Relaxed structures: Al2Cu

The outermost plane of Cu on both faces of a (001) film of Al2Cu was replaced by Co, Ni or Rh. The film has 12 atoms in its cell. They relaxed, at the in-plane lattice that an earlier step gave it.

A (001) film of Al2Cu, about 13 Å thick ({111} on the underlying cubic axes), relaxed in PBEsol (GPAW):
12
Lattice="2.7456 0 0 0 4.7119 0 0 0 24.2185" pbc="T T F"
Al 1.373 3.668 6.545
Cu 0 1.3 6.787
Al 1.373 2.133 8.837
Al 0 4.483 8.866
Cu 0 2.923 10.976
Al 1.373 0.624 11.132
Al 1.373 3.375 13.086
Cu 0 1.076 13.242
Al 1.373 1.866 15.381
Al 0 4.228 15.352
Cu 0 2.699 17.432
Al 1.373 0.331 17.674

A (001) film of Al2Cu, about 13 Å thick ({111} on the underlying cubic axes), with Ni for the outermost Cu, relaxed in PBEsol (GPAW):
12
Lattice="2.7456 0 0 0 4.7119 0 0 0 24.0827" pbc="T T F"
Al 1.373 3.681 6.489
Ni 0 1.263 6.895
Al 1.373 2.121 8.744
Al 0 4.465 8.814
Cu 0 2.901 10.895
Al 1.373 0.633 11.076
Al 1.373 3.366 13.006
Cu 0 1.098 13.188
Al 1.373 1.879 15.338
Al 0 4.246 15.269
Ni 0 2.737 17.188
Al 1.373 0.318 17.594

A (001) film of Al2Cu, about 13 Å thick ({111} on the underlying cubic axes), with Rh for the outermost Cu, relaxed in PBEsol (GPAW):
12
Lattice="2.7456 0 0 0 4.7119 0 0 0 24.0827" pbc="T T F"
Al 1.373 3.744 6.43
Rh 0 1.346 6.838
Al 1.373 2.224 8.752
Al 0 4.557 8.816
Cu 0 2.993 10.87
Al 1.373 0.71 11.089
Al 1.373 3.29 12.994
Cu 0 1.006 13.213
Al 1.373 1.775 15.33
Al 0 4.154 15.267
Rh 0 2.654 17.244
Al 1.373 0.255 17.653
